Relaxed structures from a DFT study of C on Ge's site in GeSe2 (I-42d)

They can include metastable forms and reference structures, such as a clean host or a free molecule. Learned potentials proposed many of the starting structures, and made any amorphous part.

A periodic cell (CGe15Se32), relaxed in r2SCAN+rVV10 with forces of up to 0.24 eV/Å left:
48
Lattice="-11.5864 0 0 0 -11.5864 0 -5.7932 -5.7932 9.6418" pbc="T T T"
Ge -11.583 -5.798 0.049
Ge -5.791 -5.786 0.002
Se -10.394 -10.401 0.996
Se -1.206 -1.238 0.976
Se -4.35 -10.13 1.122
Se -7.232 -1.45 1.123
Se -1.469 -7.258 1.211
Se -7.235 -7.232 1.207
Se -10.112 -4.363 1.234
Se -4.343 -4.345 1.203
Ge -11.678 -8.833 2.332
Ge -11.494 -2.767 2.327
Ge -5.802 -8.722 2.366
Ge -5.772 -2.849 2.36
Se -4.309 -12.969 3.519
Se -7.253 -10.188 3.536
Se -10.162 -7.405 3.485
Se -12.998 -4.188 3.505
Se -10.057 -12.994 3.641
Se -4.372 -7.278 3.592
Se -7.2 -4.285 3.595
Se -13.1 -10.163 3.682
Ge -2.892 -14.407 4.763
Ge -8.688 -8.755 4.767
Ge -8.636 -14.468 4.851
Ge -2.958 -8.686 4.862
Se -7.225 -7.301 5.95
Se -4.365 -4.272 5.937
Se -13.067 -13.001 6.039
Se -10.101 -10.175 6.028
Se -7.194 -13.069 6.108
Se -4.386 -10.117 6.104
Se -13.18 -7.2 6.12
Se -10.003 -4.365 6.1
Ge -14.506 -11.571 7.272
Ge -8.655 -11.595 7.261
Ge -8.571 -5.869 7.275
Ge -14.611 -5.692 7.283
Se -13.048 -15.891 8.411
Se -10.14 -13.019 8.433
Se -13.02 -10.133 8.434
Se -10.158 -7.251 8.375
Se -15.918 -13.031 8.497
Se -7.234 -10.144 8.491
Se -7.007 -16.183 8.619
Se -16.173 -7.001 8.592
Ge -11.592 -5.783 9.567
C -5.8 -5.815 9.62

A periodic cell (CGe15Se32, charge +2), relaxed in r2SCAN+rVV10 with forces of up to 0.18 eV/Å left:
48
Lattice="-11.5864 0 0 0 -11.5864 0 -5.7932 -5.7932 9.6418" pbc="T T T"
Ge -11.573 -5.785 0.018
Ge -5.802 -5.795 0.026
Se -1.496 -7.281 1.128
Se -7.218 -1.494 1.129
Se -10.675 -10.872 1.18
Se -4.376 -10.088 1.159
Se -7.247 -7.225 1.242
Se -4.346 -4.368 1.227
Se -10.07 -4.306 1.15
Se -0.938 -0.81 1.161
Ge -5.826 -8.703 2.423
Ge -11.393 -2.884 2.45
Ge -5.748 -2.854 2.387
Ge -11.792 -8.715 2.454
Se -10.099 -7.413 3.389
Se -13.089 -4.194 3.381
Se -4.274 -12.929 3.488
Se -7.262 -10.222 3.558
Se -4.36 -7.261 3.627
Se -7.191 -4.287 3.627
Se -10.098 -13.012 3.779
Se -13.088 -10.15 3.787
Ge -2.866 -14.358 4.74
Ge -8.725 -8.811 4.765
Ge -8.599 -14.486 4.907
Ge -2.989 -8.666 4.928
Se -7.274 -7.312 5.883
Se -4.32 -4.253 5.874
Se -13.019 -13.022 6.052
Se -10.146 -10.187 6.051
Se -4.381 -10.161 6.127
Se -13.106 -7.215 6.121
Se -10.067 -4.346 6.079
Se -7.204 -13.063 6.169
Ge -8.607 -5.847 7.173
Ge -14.558 -5.696 7.176
Ge -14.475 -11.606 7.283
Ge -8.687 -11.573 7.309
Se -6.935 -16.071 8.324
Se -16.267 -7.074 8.254
Se -15.937 -13.055 8.492
Se -10.137 -13.027 8.471
Se -13.029 -10.149 8.452
Se -7.223 -10.104 8.495
Se -13.194 -15.935 8.57
Se -9.945 -7.2 8.584
C -5.804 -5.796 9.144
Ge -11.588 -17.366 9.633

A periodic cell (CGe15Se32, charge -2), relaxed in r2SCAN+rVV10 with forces of up to 0.19 eV/Å left:
48
Lattice="-11.5864 0 0 0 -11.5864 0 -5.7932 -5.7932 9.6418" pbc="T T T"
Ge -11.565 -5.81 -0.001
Se -1.266 -1.594 0.707
Se -7.287 -7.206 1.128
Se -4.396 -4.274 1.097
Se -4.455 -10.131 1.152
Se -1.355 -7.299 1.203
Se -7.319 -1.404 1.244
Se -10.133 -4.452 1.285
Se -9.82 -9.732 1.433
Ge -11.634 -2.895 2.339
Ge -5.838 -8.629 2.368
Ge -5.853 -2.882 2.353
Ge -11.417 -8.551 2.575
Se -4.292 -13.088 3.5
Se -10.157 -12.998 3.487
Se -4.337 -7.207 3.513
Se -13.014 -10.052 3.574
Se -13.062 -4.377 3.582
Se -7.278 -4.303 3.594
Se -7.222 -9.955 3.73
Se -10.247 -7.057 3.99
Ge -8.807 -14.458 4.786
Ge -2.936 -8.675 4.755
Ge -2.945 -2.977 4.783
Ge -8.634 -8.47 5.008
Se -4.381 -10.178 5.889
Se -13.08 -13.094 5.972
Se -7.26 -13.123 6.005
Se -10.056 -10.137 6.005
Se -4.466 -4.362 5.967
Se -10.187 -4.288 5.986
Se -13.175 -7.221 6.057
Se -7.308 -7.084 6.302
Ge -14.505 -11.579 7.115
Ge -8.656 -11.625 7.19
Ge -14.717 -5.868 7.274
Ge -8.592 -5.338 7.616
Se -15.94 -13.001 8.34
Se -13.039 -10.155 8.314
Se -10.275 -7.073 8.293
Se -10.169 -13.023 8.391
Se -7.245 -10.19 8.429
Se -13.271 -15.977 8.46
Se -15.959 -7.445 8.552
Se -5.815 -16.223 9.39
C -5.775 -6.447 9.374
Ge -11.607 -11.568 9.578
Ge -11.705 -5.794 9.588

A periodic cell (CGe15Se32, charge -1, net moment 1 μB), relaxed in r2SCAN+rVV10 with forces of up to 0.22 eV/Å left:
48
Lattice="-11.5864 0 0 0 -11.5864 0 -5.7932 -5.7932 9.6418" pbc="T T T"
C -0.092 -0.124 -0.001
Ge -11.584 -5.771 0.068
Se -10.404 -10.482 0.931
Se -7.201 -1.388 1.053
Se -1.297 -1.21 1.138
Se -4.296 -10.123 1.202
Se -1.469 -7.283 1.173
Se -7.214 -7.204 1.249
Se -4.324 -4.34 1.155
Se -10.142 -4.358 1.31
Ge -11.66 -8.885 2.269
Ge -5.76 -2.819 2.287
Ge -5.768 -8.704 2.391
Ge -11.542 -2.771 2.395
Se -4.279 -12.99 3.479
Se -7.258 -10.188 3.508
Se -10.186 -7.436 3.458
Se -7.195 -4.256 3.512
Se -13.101 -10.198 3.603
Se -4.37 -7.265 3.646
Se -12.995 -4.22 3.598
Se -10.071 -12.994 3.676
Ge -8.693 -8.765 4.744
Ge -2.955 -14.457 4.806
Ge -8.585 -14.447 4.83
Ge -14.465 -8.662 4.86
Se -7.226 -7.299 5.903
Se -13.103 -13.005 6.018
Se -10.097 -10.167 6.031
Se -4.402 -4.278 5.996
Se -7.155 -13.063 6.114
Se -4.351 -10.109 6.059
Se -13.184 -7.172 6.131
Se -9.953 -4.356 6.059
Ge -14.511 -11.56 7.265
Ge -8.643 -11.596 7.271
Ge -8.571 -5.89 7.258
Ge -14.625 -5.691 7.469
Se -12.825 -15.725 8.317
Se -10.192 -13.042 8.379
Se -13.028 -10.13 8.439
Se -10.156 -7.233 8.379
Se -15.907 -13.003 8.524
Se -7.193 -10.113 8.469
Se -16.411 -7.172 8.584
Se -7.057 -16.233 8.654
Ge -11.547 -17.259 9.533
Ge -11.583 -11.587 9.629

A periodic cell (CGe15Se32, charge -2), relaxed in r2SCAN+rVV10:
48
Lattice="-11.5864 0 0 0 -11.5864 0 -5.7932 -5.7932 9.6418" pbc="T T T"
Ge -0.086 -5.867 0.004
Ge -5.632 -5.713 0.032
Ge -5.864 -0.141 0.009
Se -10.363 -10.408 1
Se -4.363 -10.171 1.039
Se -1.201 -1.218 0.968
Se -7.114 -7.263 1.08
Se -10.21 -4.347 1.081
Se -1.481 -7.299 1.248
Se -7.195 -1.56 1.268
Se -4.322 -4.35 1.359
Ge -5.766 -8.753 2.317
Ge -11.532 -2.799 2.304
Ge -11.626 -8.833 2.453
Ge -5.764 -2.921 2.851
Se -3.837 -12.679 3.418
Se -9.999 -7.223 3.397
Se -7.649 -4.699 3.444
Se -13.243 -10.319 3.55
Se -7.258 -10.166 3.494
Se -10.072 -13.108 3.646
Se -4.362 -7.354 3.613
Se -12.956 -4.182 3.59
Ge -8.649 -8.658 4.707
Ge -14.377 -14.238 4.769
Ge -2.95 -8.809 4.846
Ge -8.716 -3.148 4.775
Se -4.325 -4.222 5.822
Se -7.207 -13.185 5.857
Se -10.073 -10.187 5.854
Se -13.175 -7.243 6.031
Se -7.199 -7.365 6.076
Se -4.349 -10.106 6.247
Se -12.961 -13.068 6.272
Se -10.063 -4.362 6.313
Ge -8.642 -11.684 7.056
Ge -14.63 -5.714 7.185
Ge -8.595 -5.921 7.341
Ge -14.434 -11.578 7.363
Se -10.096 -13.016 8.338
Se -7.258 -10.246 8.329
Se -13.03 -16.021 8.393
Se -15.909 -13.051 8.517
Se -13 -10.112 8.547
Se -10.125 -7.337 8.472
Se -16.192 -7.023 8.502
Se -7.011 -16.194 8.625
C -17.345 -5.813 9.595

A periodic cell (CGe31Se64), relaxed in r2SCAN+rVV10:
96
Lattice="0 -11.5864 -9.6418 -11.5864 0 -9.6418 11.5864 0 -9.6418" pbc="T T T"
Se -1.51 -10.179 -25.312
Ge 2.868 -8.752 -24.156
Se -4.335 -10.123 -22.883
Se 1.438 -10.149 -22.889
Se -1.462 -7.236 -22.919
Ge -2.894 -11.579 -21.693
Ge -2.898 -5.798 -21.688
Ge 2.863 -5.81 -21.723
Se 4.355 -10.156 -20.521
Se -7.264 -10.114 -20.47
Se -1.454 -10.141 -20.478
Se -4.35 -7.23 -20.477
Se 1.434 -7.242 -20.49
Se -1.461 -4.355 -20.471
Ge -5.806 -11.577 -19.304
Ge -5.793 -5.79 -19.26
Ge 0.007 -5.783 -19.28
Se -10.373 -10.379 -18.289
Se -1.228 -1.206 -18.285
Se -4.353 -10.143 -18.098
Se 1.443 -10.138 -18.098
Se 7.228 -10.131 -18.112
Se -1.43 -7.224 -18.058
Se 4.356 -7.243 -18.106
Se 1.47 -4.323 -18.119
Se -7.218 -7.237 -18.033
Se -4.374 -4.335 -18.038
Ge 11.505 -8.825 -16.986
Ge 0.075 -2.764 -16.989
Ge -5.786 -8.721 -16.854
Ge 0.006 -8.696 -16.882
Ge 5.792 -8.692 -16.891
Se -10.155 -7.4 -15.837
Se -1.445 -4.183 -15.842
Se -7.242 -10.186 -15.689
Se -1.437 -10.147 -15.684
Se 4.355 -10.126 -15.659
Se 1.455 -7.25 -15.693
Se 7.235 -7.247 -15.684
Se 4.344 -4.334 -15.691
Se -4.364 -1.396 -15.669
Se 1.501 -1.408 -15.67
Se -4.35 -7.302 -15.604
Se -7.244 -4.282 -15.604
Ge 2.901 -8.678 -14.471
Ge 8.68 -8.687 -14.472
Ge 2.903 -2.899 -14.472
Ge 8.683 -2.911 -14.47
Ge -2.874 -2.833 -14.513
Ge -2.839 -8.71 -14.431
Se 1.411 -10.074 -13.269
Se -7.31 -7.249 -13.336
Se -1.404 -7.227 -13.267
Se 4.336 -7.231 -13.262
Se -10.185 -4.354 -13.255
Se 1.458 -4.352 -13.28
Se 7.246 -4.355 -13.257
Se -4.28 -4.34 -13.335
Se -1.442 -1.432 -13.254
Se 4.333 -1.46 -13.247
Se -4.19 -10.147 -13.111
Se -7.404 -1.438 -13.106
Ge -2.867 -5.782 -12.083
Ge 2.889 -0.011 -12.054
Ge 2.761 -11.509 -11.955
Ge 2.895 -5.789 -12.048
Ge 8.816 -0.079 -11.958
Se -4.346 -7.217 -10.904
Se -7.246 -4.372 -10.903
Se -4.362 -1.431 -10.875
Se 1.455 -7.232 -10.836
Se -1.446 -4.351 -10.839
Se 4.339 -4.355 -10.83
Se 7.255 -1.472 -10.832
Se 1.445 -1.448 -10.844
Se -1.213 -10.365 -10.666
Se -10.389 -1.222 -10.667
Ge -5.793 -5.793 -9.678
Ge 5.801 -0.007 -9.664
Ge -0.009 -5.806 -9.637
Ge -0.003 -0.003 -9.647
Se -1.473 -7.263 -8.474
Se -4.359 -4.34 -8.467
Se -7.235 -1.454 -8.467
Se 4.348 -1.438 -8.454
Se 1.425 -4.362 -8.418
Se -1.447 -1.45 -8.45
Ge -5.794 -2.893 -7.252
Ge -0.013 -2.897 -7.237
Ge 5.778 -2.861 -7.209
Se -1.464 -4.344 -6.051
Se -4.353 -1.461 -6.021
Se 1.427 -1.442 -6.04
Ge 2.834 -2.875 -4.786
Se -1.417 -1.51 -3.63
C -0.008 -0.001 -0.012

A periodic cell (CGe31Se64, charge -2), relaxed in r2SCAN+rVV10:
96
Lattice="0 -11.5864 -9.6418 -11.5864 0 -9.6418 11.5864 0 -9.6418" pbc="T T T"
Se -1.527 -10.133 -25.28
Ge 2.863 -8.777 -24.117
Se 1.462 -10.212 -22.868
Se -4.326 -10.089 -22.862
Se -1.498 -7.155 -22.888
Ge 2.838 -5.821 -21.673
Ge -2.878 -11.536 -21.647
Se 4.33 -10.212 -20.483
Se -7.292 -10.082 -20.511
Se -1.461 -10.106 -20.411
Se 1.446 -7.254 -20.408
Se -4.336 -7.151 -20.424
Se -1.433 -4.349 -20.447
Ge 0.069 -11.491 -19.206
Ge -0.071 -5.864 -19.186
Ge -5.791 -5.768 -19.156
Se -10.363 -10.339 -18.241
Se -4.44 -10.165 -18.172
Se 4.431 -7.205 -18.201
Se 1.446 -4.295 -18.208
Se -1.195 -1.18 -18.234
Se 7.231 -10.116 -18.074
Se -7.232 -7.236 -17.976
Se 1.407 -10.087 -17.942
Se -1.391 -7.276 -17.906
Se -4.375 -4.36 -17.882
Ge 0.117 -2.769 -16.981
Ge 11.5 -8.791 -16.943
Ge 5.812 -8.625 -16.891
Ge -5.823 -8.777 -16.841
Ge -5.83 -2.855 -16.758
Ge 5.796 -2.894 -16.737
Ge 0.017 -8.688 -16.367
Se -1.875 -10.505 -15.812
Se -10.163 -7.392 -15.762
Se 1.9 -6.869 -15.824
Se 4.202 -4.503 -15.775
Se -1.421 -4.17 -15.831
Se -7.323 -10.23 -15.713
Se 7.251 -7.178 -15.677
Se 4.395 -9.98 -15.587
Se 1.538 -1.47 -15.617
Se -4.396 -1.393 -15.568
Se -4.413 -7.447 -15.505
Se -7.296 -4.26 -15.534
Ge 2.975 -8.398 -14.482
Ge 2.921 -3.023 -14.456
Ge -2.838 -2.821 -14.49
Ge -2.912 -8.978 -14.434
Ge 8.667 -8.624 -14.443
Se 1.389 -9.9 -13.432
Se -1.379 -7.402 -13.418
Se -4.204 -4.394 -13.352
Se -7.332 -7.262 -13.294
Se 7.213 -4.26 -13.281
Se 4.371 -1.53 -13.285
Se -10.216 -4.361 -13.209
Se -1.434 -1.404 -13.216
Se 1.466 -4.299 -13.089
Se -7.496 -1.367 -13.098
Se 4.429 -7.224 -13.014
Se -4.269 -10.147 -12.869
Ge -2.779 -5.923 -12.186
Ge 2.669 -11.348 -12.049
Ge 8.65 -5.693 -12.029
Ge 2.919 -0.097 -12.05
Ge 2.932 -5.76 -11.933
Ge 8.778 -0.097 -11.836
Se -4.328 -7.231 -10.957
Se -7.221 -4.359 -10.95
Se -1.414 -4.438 -10.925
Se -4.392 -1.412 -10.915
Se 1.408 -1.436 -10.833
Se 1.49 -7.235 -10.749
Se 4.326 -4.314 -10.668
Se 7.258 -1.505 -10.666
Se -10.395 -1.108 -10.698
Se -1.261 -10.33 -10.581
Ge -5.704 -5.733 -9.724
Ge -5.906 -0.035 -9.69
C -0.01 -11.53 -9.615
Ge -0.002 -5.809 -9.607
Ge 5.783 -0.012 -9.575
Se -4.344 -4.272 -8.477
Se -7.252 -1.516 -8.458
Se -1.427 -1.463 -8.546
Se -1.481 -7.21 -8.396
Se 1.402 -4.342 -8.378
Se 4.323 -1.395 -8.315
Ge -0.05 -2.858 -7.229
Se -4.182 -1.288 -6.128
Se -1.481 -4.267 -5.984
Se 1.379 -1.408 -6.014
Ge -2.91 -2.774 -4.803
Ge 2.765 -2.849 -4.747
Se -1.418 -1.546 -3.434

A periodic cell (CGe31Se64, charge -1, net moment 1 μB), relaxed in r2SCAN+rVV10:
96
Lattice="0 -11.5864 -9.6418 -11.5864 0 -9.6418 11.5864 0 -9.6418" pbc="T T T"
Se -1.498 -10.187 -25.341
Ge 2.878 -8.762 -24.156
Se 1.445 -10.159 -22.89
Se -4.304 -10.101 -22.901
Se -1.442 -7.22 -22.917
Ge -2.882 -11.566 -21.694
Ge -2.898 -5.798 -21.675
Ge 2.846 -5.801 -21.723
Ge -8.843 -11.505 -21.386
Se -7.008 -9.971 -20.569
Se 4.354 -10.172 -20.503
Se -1.423 -10.131 -20.497
Se -4.383 -7.264 -20.517
Se 1.42 -7.222 -20.475
Se -1.433 -4.317 -20.51
Ge -0.001 -11.582 -19.279
Ge -5.757 -11.478 -19.315
Ge -5.777 -5.818 -19.255
Ge -0.02 -5.767 -19.277
C -0.118 -0.135 -19.268
Se -10.395 -10.498 -18.347
Se 1.434 -10.132 -18.079
Se 7.217 -10.129 -18.097
Se -1.452 -7.249 -18.094
Se 4.346 -7.243 -18.094
Se 1.437 -4.356 -18.057
Se -1.334 -1.216 -18.121
Se -4.287 -10.175 -17.972
Se -7.192 -7.213 -17.963
Se -4.348 -4.362 -18.042
Ge 11.549 -8.885 -17.031
Ge 0.003 -8.671 -16.874
Ge 5.77 -8.699 -16.873
Ge 0.03 -2.797 -16.942
Ge -5.749 -8.717 -16.826
Ge -5.796 -2.902 -16.849
Se -10.148 -7.434 -15.855
Se -7.21 -10.189 -15.666
Se -1.426 -10.135 -15.671
Se 7.252 -7.262 -15.706
Se 1.481 -7.234 -15.72
Se 4.334 -4.311 -15.722
Se -1.439 -4.237 -15.747
Se -4.348 -1.442 -15.665
Se 1.488 -1.426 -15.667
Se 4.348 -10.128 -15.632
Se -4.34 -7.293 -15.552
Se -7.265 -4.292 -15.624
Ge 8.72 -8.676 -14.487
Ge -2.88 -2.864 -14.466
Ge 2.893 -2.905 -14.467
Ge 8.643 -2.919 -14.502
Ge -2.843 -8.728 -14.401
Ge 2.853 -8.707 -14.439
Ge -8.701 -2.835 -14.389
Se -7.321 -7.254 -13.315
Se 4.324 -7.219 -13.302
Se -10.171 -4.356 -13.292
Se 7.238 -4.37 -13.266
Se -4.297 -4.338 -13.263
Se 1.412 -10.087 -13.23
Se -1.41 -7.269 -13.203
Se 1.467 -4.349 -13.237
Se 4.337 -1.472 -13.244
Se -1.441 -1.443 -13.239
Se -4.215 -10.168 -13.101
Se -7.399 -1.398 -13.089
Ge -2.874 -5.8 -12.051
Ge 2.895 -0.02 -12.051
Ge 2.908 -5.81 -12.037
Ge 8.778 -0.123 -11.957
Se -4.359 -7.23 -10.88
Se -7.252 -4.375 -10.908
Se 7.188 -1.513 -10.866
Se 1.466 -7.259 -10.83
Se -1.443 -4.374 -10.811
Se 4.354 -4.379 -10.82
Se -4.31 -1.395 -10.826
Se 1.451 -1.443 -10.827
Se -10.656 -1.413 -10.677
Se -1.293 -10.434 -10.614
Ge -5.813 -5.797 -9.674
Ge 0.011 -5.828 -9.626
Ge 5.801 -0.023 -9.647
Se -1.447 -7.297 -8.468
Se -4.391 -4.336 -8.464
Se -1.437 -1.46 -8.453
Se -7.237 -1.396 -8.545
Se 1.431 -4.371 -8.405
Se 4.358 -1.444 -8.417
Ge -5.835 -2.85 -7.302
Ge 0.002 -2.893 -7.224
Se -1.49 -4.34 -6.085
Se -4.366 -1.452 -6.069
Se 1.415 -1.444 -5.999
Se -1.451 -1.548 -3.637

A periodic cell (CGe15Se32, charge -2), relaxed in r2SCAN+rVV10 with forces of up to 0.22 eV/Å left:
48
Lattice="-11.5864 0 0 0 -11.5864 0 -5.7932 -5.7932 9.6418" pbc="T T T"
Ge -0.042 -5.802 0.059
Se -10.274 -9.975 0.692
Se -4.326 -10.14 1.131
Se -7.214 -7.234 1.073
Se -4.297 -4.331 1.113
Se -7.161 -1.43 1.129
Se -1.474 -7.163 1.333
Se -10.221 -4.346 1.273
Se -1.602 -1.764 1.335
Ge -5.779 -8.681 2.299
Ge -5.742 -2.891 2.336
Ge -11.56 -8.737 2.389
Ge -11.708 -3.011 2.59
Se -13.102 -10.194 3.534
Se -7.314 -10.076 3.463
Se -7.207 -4.322 3.523
Se -10.147 -13.086 3.612
Se -4.267 -13.121 3.604
Se -4.346 -7.293 3.556
Se -10.125 -7.196 3.62
Se -12.946 -4.468 3.982
Ge -8.597 -14.445 4.775
Ge -14.448 -8.725 4.782
Ge -8.637 -8.598 4.77
Ge -14.563 -3.036 4.96
Se -7.15 -12.95 5.908
Se -13.056 -7.254 5.899
Se -13.158 -13.001 6.031
Se -10.051 -10.08 5.981
Se -7.113 -7.23 5.983
Se -4.413 -10.003 6.082
Se -9.929 -4.3 6.101
Se -4.386 -4.409 6.184
Ge -8.636 -11.58 7.145
Ge -14.565 -11.506 7.21
Ge -8.459 -5.748 7.284
Ge -14.728 -6.201 7.466
Se -13.052 -16.086 8.261
Se -10.14 -12.996 8.315
Se -7.242 -10.164 8.419
Se -13.015 -10.105 8.366
Se -10.005 -7.197 8.382
Se -15.921 -12.97 8.474
Se -7.169 -15.839 8.625
C -5.651 -16.773 9.315
Se -17.125 -7.02 9.338
Ge -11.552 -5.76 9.507
Ge -11.564 -11.551 9.556

A periodic cell (CGe15Se32, charge -2), relaxed in r2SCAN+rVV10 with forces of up to 0.20 eV/Å left:
48
Lattice="-11.5864 0 0 0 -11.5864 0 -5.7932 -5.7932 9.6418" pbc="T T T"
Ge -5.793 -11.589 0.026
Ge -0.024 -5.683 0.032
Ge -5.799 -5.734 0.077
Se -10.443 -11.429 0.343
C -0.66 -11.554 0.371
Se -1.625 -1.427 1.122
Se -4.382 -10.087 1.218
Se -7.251 -7.195 1.243
Se -10.171 -4.154 1.178
Se -1.308 -7.132 1.305
Se -7.21 -1.412 1.32
Se -4.384 -4.321 1.353
Ge -11.149 -8.749 2.095
Ge -11.644 -2.712 2.369
Ge -5.854 -8.705 2.452
Ge -5.8 -2.846 2.558
Se -12.888 -10.057 3.388
Se -7.419 -10.099 3.567
Se -13.03 -4.204 3.594
Se -10.153 -12.945 3.655
Se -4.37 -7.312 3.666
Se -10.118 -7.101 3.691
Se -7.284 -4.292 3.713
Se -4.383 -12.968 3.765
Ge -14.292 -8.729 4.678
Ge -8.701 -8.536 4.821
Ge -14.463 -14.417 4.892
Ge -8.775 -14.442 4.892
Se -12.881 -7.111 5.694
Se -4.204 -10.118 5.961
Se -10.117 -10.048 6.044
Se -12.981 -13.002 6.099
Se -7.33 -13.027 6.128
Se -7.22 -7.221 6.126
Se -4.248 -4.335 6.089
Se -10.156 -4.265 6.17
Ge -14.356 -5.925 7.11
Ge -14.435 -11.54 7.264
Ge -8.705 -11.475 7.29
Ge -8.698 -5.801 7.342
Se -15.583 -7.475 8.259
Se -7.195 -10.027 8.389
Se -10.284 -7.28 8.372
Se -13.074 -16.002 8.468
Se -15.932 -12.926 8.471
Se -10.094 -12.933 8.543
Se -13.022 -10.08 8.509
Se -7.442 -16.14 8.975

A periodic cell (CGe15Se32, charge -2), relaxed in r2SCAN+rVV10 with forces of up to 0.23 eV/Å left:
48
Lattice="-11.5864 0 0 0 -11.5864 0 -5.7932 -5.7932 9.6418" pbc="T T T"
Ge -11.556 -5.731 0.024
Ge -5.715 -5.779 0.059
C -0.38 -0.047 0.061
Se -10.531 -10.488 0.82
Se -4.296 -10.118 1.243
Se -7.175 -7.231 1.234
Se -1.412 -7.167 1.232
Se -10.156 -4.201 1.173
Se -7.169 -1.397 1.233
Se -4.285 -4.331 1.277
Se -1.5 -1.15 1.272
Ge -11.591 -8.834 2.252
Ge -11.611 -2.701 2.344
Ge -5.742 -2.848 2.444
Ge -5.76 -8.719 2.457
Se -9.976 -7.396 3.298
Se -13.064 -10.188 3.523
Se -10.049 -12.981 3.608
Se -7.207 -10.191 3.63
Se -7.184 -4.304 3.641
Se -12.911 -4.205 3.627
Se -4.258 -13.057 3.68
Se -4.334 -7.278 3.667
Ge -8.672 -14.48 4.832
Ge -8.661 -8.703 4.762
Ge -14.258 -8.601 4.784
Ge -14.475 -14.552 4.951
Se -12.717 -7.054 5.452
Se -13.032 -12.949 6.013
Se -10.114 -10.11 6.022
Se -7.21 -7.288 6.028
Se -7.228 -13.068 6.08
Se -10.061 -4.374 6.061
Se -4.173 -9.888 6.179
Se -4.168 -4.449 6.209
Ge -8.655 -11.543 7.236
Ge -14.434 -11.515 7.272
Ge -8.668 -5.884 7.289
Ge -14.302 -6.191 7.361
Se -12.979 -15.929 8.43
Se -7.182 -10.091 8.407
Se -10.23 -7.271 8.398
Se -15.894 -12.966 8.46
Se -10.086 -12.994 8.452
Se -12.957 -10.122 8.514
Se -16.656 -6.934 8.56
Se -7.358 -16.143 8.769
Ge -11.549 -17.299 9.626

A periodic cell (CGe15Se32, charge -1, net moment 1 μB), relaxed in r2SCAN+rVV10 with forces of up to 0.12 eV/Å left:
48
Lattice="-11.5864 0 0 0 -11.5864 0 -5.7932 -5.7932 9.6418" pbc="T T T"
Ge -5.804 -5.769 0.014
Ge -0.106 -5.75 0.105
Se -10.205 -10.625 0.969
Se -1.169 -1.282 1.004
Se -4.355 -10.13 1.15
Se -7.244 -7.23 1.204
Se -4.343 -4.353 1.235
Se -10.128 -4.337 1.218
Se -7.223 -1.446 1.171
Se -1.609 -7.029 1.33
Ge -11.675 -8.825 2.219
Ge -5.816 -8.714 2.383
Ge -5.772 -2.86 2.399
Ge -11.484 -2.784 2.376
Se -7.308 -10.138 3.547
Se -4.305 -12.98 3.556
Se -10.222 -7.32 3.579
Se -4.39 -7.303 3.637
Se -7.216 -4.299 3.616
Se -12.984 -4.183 3.594
Se -10.058 -12.998 3.695
Se -13.142 -10.181 3.674
Ge -14.482 -14.41 4.832
Ge -8.733 -8.653 4.768
Ge -8.631 -14.466 4.891
Ge -2.937 -8.738 4.861
Se -10.11 -10.157 5.994
Se -7.205 -7.3 5.999
Se -4.36 -4.288 5.996
Se -7.201 -13.059 6.148
Se -13.107 -12.986 6.122
Se -13.146 -7.202 6.059
Se -4.421 -10.068 6.182
Se -9.969 -4.347 6.173
Ge -14.575 -11.561 7.331
Ge -8.677 -11.552 7.259
Ge -14.596 -5.777 7.278
Ge -8.516 -5.848 7.336
Se -13.045 -15.955 8.413
Se -10.172 -12.988 8.416
Se -7.247 -10.083 8.438
Se -10.112 -7.252 8.416
Se -13.066 -10.126 8.478
Se -16.185 -7.147 8.463
Se -15.988 -13 8.574
Se -6.903 -16.22 8.672
C -17.268 -5.932 9.612
Ge -11.573 -5.802 9.594

A periodic cell (CGe15Se32), relaxed in HSE06:
48
Lattice="-11.5864 0 0 0 -11.5864 0 -5.7932 -5.7932 9.6418" pbc="T T T"
Ge -11.586 -5.796 0.043
Se -10.405 -10.4 1
Se -1.2 -1.228 0.986
Se -4.371 -10.135 1.137
Se -7.211 -1.442 1.138
Se -7.221 -7.229 1.203
Se -1.454 -7.249 1.217
Se -10.136 -4.361 1.237
Se -4.357 -4.353 1.207
Ge -11.679 -8.835 2.327
Ge -11.497 -2.759 2.326
Ge -5.803 -8.714 2.371
Ge -5.771 -2.857 2.365
Se -4.309 -12.986 3.519
Se -7.248 -10.169 3.543
Se -10.161 -7.415 3.472
Se -12.999 -4.176 3.493
Se -10.052 -13.008 3.637
Se -4.372 -7.283 3.594
Se -7.201 -4.281 3.594
Se -13.1 -10.154 3.676
Ge -8.635 -14.471 4.846
Ge -2.892 -14.414 4.759
Ge -8.692 -8.75 4.763
Ge -2.953 -8.684 4.854
Se -4.354 -4.264 5.947
Se -13.084 -13.008 6.038
Se -10.089 -10.175 6.025
Se -7.236 -7.315 5.957
Se -7.213 -13.067 6.104
Se -4.366 -10.12 6.091
Se -13.206 -7.206 6.137
Se -9.978 -4.363 6.112
Ge -14.502 -11.569 7.267
Ge -8.661 -11.596 7.259
Ge -8.563 -5.873 7.279
Ge -14.623 -5.694 7.291
Se -13.044 -15.912 8.403
Se -10.14 -13.009 8.435
Se -13.016 -10.144 8.427
Se -10.15 -7.239 8.379
Se -15.919 -13.012 8.487
Se -7.23 -10.158 8.474
Se -7.004 -16.192 8.614
Se -16.177 -6.992 8.598
Ge -11.584 -11.579 9.639
Ge -11.589 -5.784 9.568
C -5.802 -5.811 9.622
